Relaxed structures: Ag2Te2Se

In Ag2Te2Se, every Ag atom was replaced by Cu or Au. Each began in the structure of Ag2Te2Se, and the atoms and the lattice relaxed within its symmetry.

Ag2Te2Se (C2/m), relaxed in r2SCAN (VASP):
{"group": "C2/m", "cell": {"a": 7.263, "b": 4.157, "c": 9.072, "beta": 105.86}, "sites": [["Ag", "4i", 0.2237, 0.5, 0.1665], ["Se", "2a", 0, 0, 0], ["Te", "4i", 0.048, 0.5, 0.6541]]}

Ag2Te2Se (C2/m), relaxed in PBEsol (GPAW):
{"group": "C2/m", "cell": {"a": 7.191, "b": 4.087, "c": 8.9, "beta": 105.92}, "sites": [["Ag", "4i", 0.2256, 0.5, 0.1686], ["Se", "2a", 0, 0, 0], ["Te", "4i", 0.0472, 0.5, 0.6587]]}

Ag2Te2Se (C2/m), relaxed in BEEF-vdW (VASP):
{"group": "C2/m", "cell": {"a": 7.412, "b": 4.246, "c": 9.224, "beta": 105.88}, "sites": [["Ag", "4i", 0.2233, 0.5, 0.1661], ["Se", "2a", 0, 0, 0], ["Te", "4i", 0.0482, 0.5, 0.6529]]}

Cu2Te2Se (C2/m), unstable to distortion according to a learned potential, relaxed in PBEsol (GPAW):
{"group": "C2/m", "cell": {"a": 6.695, "b": 3.782, "c": 8.758, "beta": 106.28}, "sites": [["Cu", "4i", 0.2305, 0.5, 0.1661], ["Se", "2a", 0, 0, 0], ["Te", "4i", 0.0399, 0.5, 0.6671]]}

Au2Te2Se (C2/m), unstable to distortion according to a learned potential, relaxed in PBEsol (GPAW) (doubtful: the cells may differ in a second way, such as a distortion that only some of them made, so their differences needn't come from the stated change):
{"group": "C2/m", "cell": {"a": 7.023, "b": 4.045, "c": 8.439, "beta": 105.94}, "sites": [["Au", "4i", 0.1041, 0.5, 0.8123], ["Se", "2a", 0, 0, 0], ["Te", "4i", 0.2103, 0, 0.6298]]}

Au2Te2Se (C2/m), unstable to distortion according to a learned potential, relaxed in BEEF-vdW (VASP) (doubtful: the cells may differ in a second way, such as a distortion that only some of them made, so their differences needn't come from the stated change):
{"group": "C2/m", "cell": {"a": 7.212, "b": 4.159, "c": 8.686, "beta": 105.95}, "sites": [["Au", "4i", 0.1044, 0.5, 0.8126], ["Se", "2a", 0, 0, 0], ["Te", "4i", 0.2098, 0, 0.6275]]}

Cu2Te2Se (C2/m), held on the lattice of Ag2Te2Se, relaxed in r2SCAN (VASP):
{"group": "C2/m", "cell": {"a": 7.265, "b": 4.156, "c": 9.072, "beta": 105.88}, "sites": [["Cu", "4i", 0.221, 0.5, 0.179], ["Se", "2a", 0, 0, 0], ["Te", "4i", 0.0586, 0.5, 0.6667]]}

Cu2Te2Se (C2/m), held on the lattice of Ag2Te2Se, relaxed in PBEsol (GPAW):
{"group": "C2/m", "cell": {"a": 7.192, "b": 4.086, "c": 8.901, "beta": 105.94}, "sites": [["Cu", "4i", 0.2213, 0.5, 0.1785], ["Se", "2a", 0, 0, 0], ["Te", "4i", 0.0601, 0.5, 0.6738]]}

Cu2Te2Se (C2/m), held on the lattice of Ag2Te2Se, relaxed in BEEF-vdW (VASP):
{"group": "C2/m", "cell": {"a": 7.413, "b": 4.245, "c": 9.226, "beta": 105.89}, "sites": [["Cu", "4i", 0.2236, 0.5, 0.1814], ["Se", "2a", 0, 0, 0], ["Te", "4i", 0.0568, 0.5, 0.6649]]}
